Trigonal Cd2Hg5Te7 from first principles

The starting structure is that of HgTe (F-43m), with 2/7 of the Hg replaced by Cd in one ordered arrangement.

Method
The geometry is from PBEsol (VASP, 450 eV cutoff) under symmetry constraints. Values from the machine-learned potential PET-OMat-S follow a separate relaxation.

Computing times, on virtual CPUs of a shared server
Method | k-points | One run
PBEsol (VASP) | 6×6×6 | 2 min on 8 CPUs
r2SCAN (VASP) | 6×6×6 | 14 min on 16 CPUs
PET-OMat-S | n/a | under 1 s on 1 CPU
One run is the wall time to compute the 14-atom cell from scratch, at fixed geometry with those k-points, plus any analysis of its bands, orbitals and charges, which differs between methods.

Structure
The crystal is trigonal (R3m). Its primitive cell in extended XYZ format, in Å:
14
Lattice="2.3045 3.9915 0 -2.3045 3.9915 0 0 -2.661 26.2615" pbc="T T T"
Cd 0 2.661 18.757
Cd 0 0 11.265
Te 0 5.322 23.441
Te 0 0 19.677
Te 0 2.661 15.942
Te 0 5.322 12.183
Te 0 0 8.449
Te 0 2.661 4.696
Te 0 5.322 0.939
Hg 0 0 0
Hg 0 0 22.504
Hg 0 5.322 15.007
Hg 0 2.661 7.514
Hg 0 5.322 3.76

Cd has 4 Te at 2.81 to 2.82 Å; Hg has 4 Te at 2.82 to 2.83 Å.

Properties
Method | Formation energy (eV/atom) | Bulk modulus (GPa)
PBEsol | −0.208 | n/a
PET-OMat-S | −0.244 | 34

Stability
At 0 K, PET-OMat-S finds no imaginary vibration in a supercell of 56 atoms.